Trigonal NaPbSeCl from first principles

NaPbSeCl was built from NaSrSeCl (R3m) by replacing Sr by Pb.

Method
r2SCAN: meta-GGA DFT (VASP), gave the structure
HSE06: hybrid DFT (VASP), at the r2SCAN geometry

Computing times, on virtual CPUs of a shared Intel Xeon server
Method | k-points | One run
r2SCAN (VASP) | 7×7×7 | not given
MS2 (GPAW) | 7×7×7 | 3.8 min on 4 CPUs
HSE06 (VASP) | 4×4×4 | not given
DD-r2SCANH (VASP) | 4×4×4 | not given
One run is the wall time to compute the 4-atom cell from scratch, at fixed geometry with those k-points, plus any analysis of its bands, orbitals and charges, which differs between methods. One run of DD-r2SCANH (VASP) leaves out the run for its permittivity.

Spin-orbit coupling is left out of the properties listed below, though the crystal holds Pb. For the thermal conductivity, force constants were fitted to randomly displaced supercells, with k-meshes of their own, for the phonons' Boltzmann equation with three-phonon, four-phonon and isotope scattering. The crystal is perfect, ordered and at its 0 K volume, and conduction and scattering by electrons are left out. With r2SCAN or PBEsol, half of about 90 measured crystals came within a fifth and nine in ten within a factor of 2, not counting the softest and most anharmonic, for which no value is given. Heat that tunnels between modes is added, by Wigner's formula. Where no program gave Born charges under r2SCAN, PBEsol's were used, which in eleven tests changed a value by up to 4%. Where vibrations are sensitive to thermal motion, as here, PBEsol has typically come out a sixth too low. A learned potential lacks long-range dipole forces, and is typically 10 to 25% from DFT.

Properties
Method | Band gap (eV) | Formation energy (eV/atom) | Volume per atom (Å³) | Mean lattice thermal conductivity at 300 K (W/(m K))
r2SCAN | 2.31 | −1.304 | 27.31 | 1.01
HSE06 | 2.61 | n/a | n/a | n/a

In r2SCAN the gap is indirect; the valence edge is mainly Se p; the conduction edge is mainly Pb p. LDA in the program GPAW disagrees on the volume per atom, giving 25.33 Å³. TM in the program VASP has no result, as its relaxation didn't settle in 14 steps.

Stability
At 0 K, PBEsol in the program VASP finds no imaginary vibration at the zone centre.

Structure
data_NaPbSeCl
_symmetry_space_group_name_H-M 'R3m'
_symmetry_Int_Tables_number 160
_cell_length_a 4.207
_cell_length_b 4.207
_cell_length_c 21.384
_cell_angle_alpha 90
_cell_angle_beta 90
_cell_angle_gamma 120
loop_
_atom_site_label
_atom_site_fract_x
_atom_site_fract_y
_atom_site_fract_z
Na1 0 0 0.016
Cl1 0 0 0.7488
Se1 0 0 0.2599
Pb1 0 0 0.5191